Relaxed structures: AgCu4Al3

One point defect at a time was put into AgCu4Al3: Ag-on-Al antisite (site 1 of 3); Al-on-Ag antisite; B interstitial. The perfect cell has 32 atoms. Its lattice was held, and the atoms relaxed.

AgCu4Al3 (Pmma), relaxed in r2SCAN:
{"group": "Pmma", "cell": {"a": 8.487, "b": 5.755, "c": 4.346}, "sites": [["Ag", "2c", 0, 0, 0.5], ["Al", "2d", 0, 0.5, 0.5], ["Al", "2e", 0.25, 0, 0.9336], ["Al", "2f", 0.25, 0.5, 0.922], ["Cu", "4g", 0, 0.2641, 0], ["Cu", "4k", 0.25, 0.2664, 0.4122]]}

AgCu4Al3 (Pmma), relaxed in PBEsol:
{"group": "Pmma", "cell": {"a": 8.46, "b": 5.609, "c": 4.446}, "sites": [["Ag", "2c", 0, 0, 0.5], ["Al", "2d", 0, 0.5, 0.5], ["Al", "2e", 0.25, 0, 0.8955], ["Al", "2f", 0.25, 0.5, 0.8855], ["Cu", "4g", 0, 0.2617, 0], ["Cu", "4k", 0.25, 0.2645, 0.3692]]}

A neutral Ag-on-Al antisite (site 1 of 3) in AgCu4Al3 (Pmma), 32-atom cell, relaxed in r2SCAN:
{"group": "C2/m", "cell": {"a": 8.693, "b": 11.509, "c": 8.487, "beta": 90.0}, "sites": [["Ag", "2c", 0, 0, 0.5], ["Ag", "4g", 0, 0.2543, 0], ["Ag", "4h", 0, 0.2495, 0.5], ["Al", "2a", 0, 0, 0], ["Al", "2b", 0, 0.5, 0], ["Al", "2d", 0, 0.5, 0.5], ["Al", "4i", 0.2056, 0, 0.7449], ["Al", "4i", 0.212, 0.5, 0.7499], ["Al", "8j", 0.2132, 0.2491, 0.7508], ["Cu", "8j", 0.0469, 0.384, 0.2508], ["Cu", "8j", 0.0477, 0.122, 0.2434], ["Cu", "8j", 0.2443, 0.3781, 0.5016], ["Cu", "8j", 0.2475, 0.1169, 0.9979]]}

A neutral Ag-on-Al antisite (site 1 of 3) in AgCu4Al3 (Pmma), 32-atom cell, relaxed in PBEsol:
{"group": "C2/m", "cell": {"a": 8.891, "b": 11.217, "c": 8.46, "beta": 90.0}, "sites": [["Ag", "2c", 0, 0, 0.5], ["Ag", "4g", 0, 0.2525, 0], ["Ag", "4h", 0, 0.2517, 0.5], ["Al", "2a", 0, 0, 0], ["Al", "2b", 0, 0.5, 0], ["Al", "2d", 0, 0.5, 0.5], ["Al", "4i", 0.1877, 0, 0.7444], ["Al", "4i", 0.1953, 0.5, 0.7494], ["Al", "8j", 0.1959, 0.2491, 0.7504], ["Cu", "8j", 0.0675, 0.3835, 0.2497], ["Cu", "8j", 0.0682, 0.1224, 0.2454], ["Cu", "8j", 0.246, 0.3776, 0.5015], ["Cu", "8j", 0.2489, 0.1182, 0.9983]]}

A neutral Al-on-Ag antisite in AgCu4Al3 (Pmma), 32-atom cell, relaxed in r2SCAN:
{"group": "C2/m", "cell": {"a": 8.693, "b": 11.509, "c": 8.487, "beta": 90.0}, "sites": [["Ag", "2a", 0, 0, 0], ["Ag", "2b", 0, 0.5, 0], ["Ag", "2d", 0, 0.5, 0.5], ["Al", "2c", 0, 0, 0.5], ["Al", "4g", 0, 0.2449, 0], ["Al", "4h", 0, 0.2564, 0.5], ["Al", "4i", 0.2194, 0.5, 0.7496], ["Al", "4i", 0.2239, 0, 0.7552], ["Al", "8j", 0.2173, 0.2513, 0.7487], ["Cu", "8j", 0.0354, 0.1288, 0.2599], ["Cu", "8j", 0.0378, 0.3656, 0.2471], ["Cu", "8j", 0.24, 0.1274, 0.5022], ["Cu", "8j", 0.2466, 0.3665, 0.9992]]}

A neutral Al-on-Ag antisite in AgCu4Al3 (Pmma), 32-atom cell, relaxed in PBEsol:
{"group": "C2/m", "cell": {"a": 8.891, "b": 11.217, "c": 8.46, "beta": 90.0}, "sites": [["Ag", "2a", 0, 0, 0], ["Ag", "2b", 0, 0.5, 0], ["Ag", "2d", 0, 0.5, 0.5], ["Al", "2c", 0, 0, 0.5], ["Al", "4g", 0, 0.2471, 0], ["Al", "4h", 0, 0.2545, 0.5], ["Al", "4i", 0.1966, 0.5, 0.7503], ["Al", "4i", 0.2039, 0, 0.7558], ["Al", "8j", 0.1953, 0.2511, 0.7489], ["Cu", "8j", 0.0614, 0.1275, 0.2569], ["Cu", "8j", 0.0629, 0.3654, 0.249], ["Cu", "8j", 0.2428, 0.1271, 0.5019], ["Cu", "8j", 0.2487, 0.3677, 0.9988]]}

A neutral B interstitial in AgCu4Al3 (Pmma), 32-atom cell, relaxed in r2SCAN:
33
Lattice="0 5.7546 4.3463 0 -5.7546 4.3463 8.4869 0 0" pbc="T T T"
Al 2.051 -0.206 0.156
Cu 6.336 1.397 1.833
Cu 6.392 -1.422 1.914
Al 4.311 2.865 2.176
Al 0.051 -2.884 2.296
Al 4.35 -2.872 2.29
Ag 4.088 0.037 2.287
Ag 0.163 0.1 2.349
Cu 2.154 -1.623 2.694
Cu 2.13 1.853 2.711
B 1.163 3.621 3.492
Al 6.366 2.946 3.985
Al 6.373 -2.916 4.056
Al 6.431 0.044 4.1
Cu 0.058 -1.555 4.35
Cu 4.241 -4.363 4.389
Cu 8.453 -4.378 4.373
Cu 4.181 -1.579 4.42
Cu 4.365 1.611 4.382
Cu 0.111 1.801 4.387
Cu 4.339 4.312 4.441
Al 2.17 0.111 4.48
Al 2.112 -3.125 4.622
Cu 8.227 4.408 4.593
Al 2.366 2.857 4.97
Cu 6.356 -1.536 6.081
Cu 6.46 1.622 6.095
Cu 2.251 -1.434 6.335
Al 8.348 -2.923 6.358
Ag 4.368 0.04 6.493
Ag 8.483 -0.021 6.478
Cu 2.167 1.4 6.875
Al 6.325 0.038 8.339

A neutral B interstitial in AgCu4Al3 (Pmma), 32-atom cell, relaxed in PBEsol:
33
Lattice="0 5.6085 4.4457 0 -5.6085 4.4457 8.4599 0 0" pbc="T T T"
Al 2.028 -0.2 0.265
Cu 6.327 1.343 1.755
Cu 6.338 -1.361 1.852
Al 4.307 2.785 2.208
Al 0.038 -2.804 2.348
Al 4.341 -2.794 2.33
Ag 4.068 0.031 2.316
Ag 0.158 0.078 2.406
Cu 2.144 -1.604 2.828
Cu 2.145 1.788 2.886
B 1.15 3.491 3.654
Al 6.334 2.885 3.966
Al 6.362 -2.833 4.053
Al 6.401 0.042 4.089
Cu 4.224 -4.268 4.472
Cu 8.436 -4.251 4.496
Cu 0.057 -1.511 4.478
Cu 4.196 -1.527 4.51
Cu 4.337 1.564 4.462
Cu 0.081 1.73 4.491
Cu 4.289 4.212 4.506
Al 2.152 0.056 4.665
Cu 8.177 4.326 4.698
Al 2.121 -3.009 4.845
Al 2.329 2.748 5.181
Cu 6.363 -1.502 6.102
Cu 6.444 1.603 6.1
Al 8.359 -2.843 6.529
Cu 2.273 -1.365 6.641
Ag 4.375 0.06 6.611
Ag 0.007 -0.009 6.655
Cu 2.17 1.366 7.173
Al 6.304 0.044 8.402
